Ti2SiGe (Pmma)

The starting structure is that of NiSi (Pnma), with Ni replaced by Ti and half of the Si replaced by Ge in one ordered arrangement.

We optimised the atoms and lattice with plane-wave PBEsol in GPAW, keeping the symmetry. We then ran r2SCAN (VASP) on the result. For comparison we relaxed it with the machine-learned potential PET-MAD-S 1.6 and PW91 (VASP).

Computing times, on virtual CPUs of a shared server
Method | k-points | One run
PBEsol (GPAW) | 10×6×6 | 3.3 min on 4 CPUs
PW91 (VASP) | 10×6×6 | not given
r2SCAN (VASP) | 10×6×6 | not given
PET-MAD-S 1.6 | n/a | under 1 s on 1 CPU
One run is the wall time to compute the 8-atom cell from scratch, at fixed geometry with those k-points, plus any analysis of its bands, orbitals and charges, which differs between methods.

The density of states is a broadened average over interpolated bands, and can be 20% or more from the value at the Fermi level itself.

The crystal is orthorhombic (Pmma). Its primitive cell in extended XYZ format, in Å:
8
Lattice="-3.4901 0 0 0 -6.0044 0 0 0 6.4661" pbc="T T T"
Si 0 -2.006 1.617
Si 0 -3.999 4.85
Ti -1.745 -3.002 3.233
Ti 0 0 3.233
Ti -1.745 -3.002 0
Ti 0 0 0
Ge -1.745 -0.994 4.85
Ge -1.745 -5.011 1.617

At 0 K, local-orbital LDA in the program CP2K finds no imaginary vibration at the zone centre.

Property | Method and value
Formation energy (eV/atom) | PBEsol gives −0.432, PET-MAD-S 1.6 gives −0.422, PW91 gives −0.398
Volume per atom (Å³) | PBEsol gives 16.94, PET-MAD-S 1.6 gives 16.96, PW91 gives 17.62
Bulk modulus (GPa) | PET-MAD-S 1.6 gives 88
Density of states at E_F (states/eV per atom) | PBEsol gives 0.50, r2SCAN gives 0.37, PW91 gives 0.46
Highest phonon at Γ (cm⁻¹) | PET-MAD-S 1.6 gives 412

It has no band gap in PBEsol, and the states at the Fermi level are mainly Ti d. Local-orbital LDA in the program CP2K disagrees on the bulk modulus, giving 125 GPa.